Crystal record: NbMn (R-3m)

The starting structure is that of Nb (Fm-3m), with half of the Nb replaced by Mn in one ordered arrangement.

We optimised the atoms and lattice with plane-wave PBE in GPAW, keeping the symmetry. For comparison we relaxed it with the machine-learned potential PET-OMat-S.

Computing times, on virtual CPUs of a shared server
Method | k-points | One run
PBE (GPAW) | 15×15×15 | 3.3 min on 2 CPUs
PET-OMat-S | n/a | under 1 s on 1 CPU
One run is the wall time to compute the 2-atom cell from scratch, at fixed geometry with those k-points, plus any analysis of its bands, orbitals and charges, which differs between methods.

The density of states is a broadened average over interpolated bands, and can be 20% or more from the value at the Fermi level itself. The properties listed below are for a state with no moment on Mn. The formation energy's elemental references include antiferromagnetic fcc Mn. The Fermi velocity is from interpolated bands, which at times puts it 10 to 20% too low.

Property | Method and value
Formation energy (eV/atom) | PBE gives 0.281, PET-OMat-S gives 0.287
Volume per atom (Å³) | PBE gives 14.91, PET-OMat-S gives 14.96
Bulk modulus (GPa) | PET-OMat-S gives 191
Density of states at E_F (states/eV per atom) | PBE gives 0.99
Highest phonon at Γ (cm⁻¹) | PBE gives 233, PET-OMat-S gives 210
Mean Fermi velocity (10⁵ m/s) | PBE gives 4.5

It has no band gap in PBE, and the states at the Fermi level are mainly Mn d and Nb d.

At 0 K, PBE finds no imaginary vibration at the zone centre. In PBE it is unstable against its elements.

data_NbMn
_symmetry_space_group_name_H-M 'R-3m'
_symmetry_Int_Tables_number 166
_cell_length_a 2.981
_cell_length_b 2.981
_cell_length_c 11.626
_cell_angle_alpha 90
_cell_angle_beta 90
_cell_angle_gamma 120
loop_
_atom_site_label
_atom_site_fract_x
_atom_site_fract_y
_atom_site_fract_z
Mn1 0 0 0.5
Nb1 0 0 0